Relaxed structures: Sc3InO6

In Sc3InO6, one Sc atom in 12 (site 1 of 2) was replaced by Y or Pb. All runs used one cell of 40 atoms, in which the atoms and the lattice relaxed.

Sc3InO6 (R-3), relaxed in r2SCAN (VASP):
{"group": "R-3", "cell": {"a": 5.426, "c": 15.055}, "sites": [["In", "3b", 0, 0, 0.5], ["O", "18f", 0.0159, 0.3101, 0.5959], ["Sc", "3a", 0, 0, 0], ["Sc", "6c", 0, 0, 0.302]]}

Sc3InO6 (R-3), relaxed in PBEsol (VASP):
{"group": "R-3", "cell": {"a": 5.399, "c": 15.034}, "sites": [["In", "3b", 0, 0, 0.5], ["O", "18f", 0.016, 0.3105, 0.5963], ["Sc", "3a", 0, 0, 0], ["Sc", "6c", 0, 0, 0.3023]]}

Y substituting for Sc (site 1 of 2) in Sc3InO6 (R-3), 1 in 12, relaxed in r2SCAN (VASP):
{"group": "R-3", "cell": {"a": 10.933, "c": 15.085}, "sites": [["In", "3b", 0, 0, 0.5], ["In", "9d", 0, 0.5, 0.5], ["O", "18f", 0.008, 0.3532, 0.4034], ["O", "18f", 0.0094, 0.8545, 0.4042], ["O", "18f", 0.0109, 0.8268, 0.7372], ["O", "18f", 0.0176, 0.1864, 0.9277], ["Sc", "6c", 0, 0, 0.3023], ["Sc", "9e", 0, 0.5, 0], ["Sc", "18f", 0.0049, 0.503, 0.3024], ["Y", "3a", 0, 0, 0]]}

Y substituting for Sc (site 1 of 2) in Sc3InO6 (R-3), 1 in 12, relaxed in PBEsol (VASP):
{"group": "R-3", "cell": {"a": 10.877, "c": 15.062}, "sites": [["In", "3b", 0, 0, 0.5], ["In", "9d", 0, 0.5, 0.5], ["O", "18f", 0.0081, 0.3531, 0.4031], ["O", "18f", 0.0095, 0.8544, 0.4038], ["O", "18f", 0.0106, 0.8267, 0.7369], ["O", "18f", 0.0174, 0.1862, 0.928], ["Sc", "6c", 0, 0, 0.3025], ["Sc", "9e", 0, 0.5, 0], ["Sc", "18f", 0.005, 0.5031, 0.3027], ["Y", "3a", 0, 0, 0]]}

Pb substituting for Sc (site 1 of 2) in Sc3InO6 (R-3), 1 in 12, spin-polarized, relaxed in r2SCAN (VASP):
{"group": "R-3", "cell": {"a": 10.956, "c": 15.176}, "sites": [["In", "3b", 0, 0, 0.5], ["In", "9d", 0, 0.5, 0.5], ["O", "18f", 0.008, 0.3539, 0.4027], ["O", "18f", 0.0093, 0.8551, 0.4037], ["O", "18f", 0.0103, 0.8268, 0.7371], ["O", "18f", 0.0162, 0.1914, 0.9259], ["Pb", "3a", 0, 0, 0], ["Sc", "6c", 0, 0, 0.3024], ["Sc", "9e", 0, 0.5, 0], ["Sc", "18f", 0.0064, 0.5046, 0.3031]]}

Pb substituting for Sc (site 1 of 2) in Sc3InO6 (R-3), 1 in 12, spin-polarized, relaxed in PBEsol (VASP):
{"group": "R-3", "cell": {"a": 10.905, "c": 15.146}, "sites": [["In", "3b", 0, 0, 0.5], ["In", "9d", 0, 0.5, 0.5], ["O", "18f", 0.0082, 0.3536, 0.4026], ["O", "18f", 0.0095, 0.8548, 0.4037], ["O", "18f", 0.0102, 0.8269, 0.7366], ["O", "18f", 0.0162, 0.1919, 0.9262], ["Pb", "3a", 0, 0, 0], ["Sc", "6c", 0, 0, 0.3029], ["Sc", "9e", 0, 0.5, 0], ["Sc", "18f", 0.0068, 0.5049, 0.3034]]}
